Relaxed structures: ScBiO3

A uniaxial stress strained ScBiO3 along [001]. Positive strain is tensile. The atoms and the rest of the lattice relaxed, so that the only stress is the imposed one.

ScBiO3 (Cc), relaxed in PBEsol (VASP):
{"group": "Cc", "cell": {"a": 9.835, "b": 5.783, "c": 10.021, "beta": 108.54}, "sites": [["Bi", "4a", 0.0023, 0.1913, 0.9963], ["Bi", "4a", 0.2329, 0.3068, 0.7356], ["O", "4a", 0.0203, 0.0283, 0.1989], ["O", "4a", 0.0274, 0.4638, 0.7355], ["O", "4a", 0.2087, 0.0408, 0.9941], ["O", "4a", 0.2219, 0.4647, 0.5331], ["O", "4a", 0.2896, 0.3175, 0.2855], ["O", "4a", 0.4478, 0.3174, 0.9451], ["Sc", "4a", 0.1189, 0.2489, 0.3656], ["Sc", "4a", 0.3684, 0.2562, 0.1158]]}

ScBiO3 (Cc), -0.75% uniaxial strain along [001], relaxed in PBEsol (VASP):
{"group": "Cc", "cell": {"a": 9.852, "b": 5.795, "c": 9.945, "beta": 108.38}, "sites": [["Bi", "4a", 0.0028, 0.1908, 0.9962], ["Bi", "4a", 0.2328, 0.3077, 0.7356], ["O", "4a", 0.0198, 0.0274, 0.1993], ["O", "4a", 0.0273, 0.4647, 0.7348], ["O", "4a", 0.2092, 0.039, 0.9951], ["O", "4a", 0.2215, 0.467, 0.5325], ["O", "4a", 0.2896, 0.3173, 0.286], ["O", "4a", 0.4478, 0.3173, 0.9447], ["Sc", "4a", 0.1189, 0.2491, 0.3656], ["Sc", "4a", 0.3685, 0.255, 0.1157]]}

ScBiO3 (Cc), +0.75% uniaxial strain along [001], relaxed in PBEsol (VASP):
{"group": "Cc", "cell": {"a": 9.82, "b": 5.772, "c": 10.096, "beta": 108.71}, "sites": [["Bi", "4a", 0.0017, 0.1915, 0.9966], ["Bi", "4a", 0.233, 0.3063, 0.7355], ["O", "4a", 0.0208, 0.0289, 0.1985], ["O", "4a", 0.0275, 0.4633, 0.7359], ["O", "4a", 0.2083, 0.0424, 0.9933], ["O", "4a", 0.2223, 0.4628, 0.5336], ["O", "4a", 0.2896, 0.3176, 0.2851], ["O", "4a", 0.4477, 0.3175, 0.9455], ["Sc", "4a", 0.1189, 0.2487, 0.3656], ["Sc", "4a", 0.3683, 0.2571, 0.1158]]}

ScBiO3 (Cc), +1.5% uniaxial strain along [001], relaxed in PBEsol (VASP):
{"group": "Cc", "cell": {"a": 9.807, "b": 5.763, "c": 10.171, "beta": 108.89}, "sites": [["Bi", "4a", 0.0014, 0.1913, 0.997], ["Bi", "4a", 0.2331, 0.3064, 0.7352], ["O", "4a", 0.021, 0.0295, 0.1983], ["O", "4a", 0.0276, 0.463, 0.7361], ["O", "4a", 0.208, 0.0429, 0.993], ["O", "4a", 0.2223, 0.4618, 0.5338], ["O", "4a", 0.2897, 0.3174, 0.2848], ["O", "4a", 0.4477, 0.3173, 0.9458], ["Sc", "4a", 0.1189, 0.2486, 0.3656], ["Sc", "4a", 0.3683, 0.2575, 0.1158]]}

ScBiO3 (Cc), +1.5% uniaxial strain along [001], other dimensions held, relaxed in PBEsol (VASP):
{"group": "Cc", "cell": {"a": 9.85, "b": 5.784, "c": 10.171, "beta": 108.79}, "sites": [["Bi", "4a", 0.0028, 0.1894, 0.9972], ["Bi", "4a", 0.2333, 0.3099, 0.7345], ["O", "4a", 0.0195, 0.0308, 0.1984], ["O", "4a", 0.0278, 0.4625, 0.736], ["O", "4a", 0.2088, 0.0407, 0.994], ["O", "4a", 0.2209, 0.4649, 0.5331], ["O", "4a", 0.2895, 0.3172, 0.2848], ["O", "4a", 0.4481, 0.3172, 0.9461], ["Sc", "4a", 0.1189, 0.249, 0.3656], ["Sc", "4a", 0.3686, 0.2569, 0.1157]]}
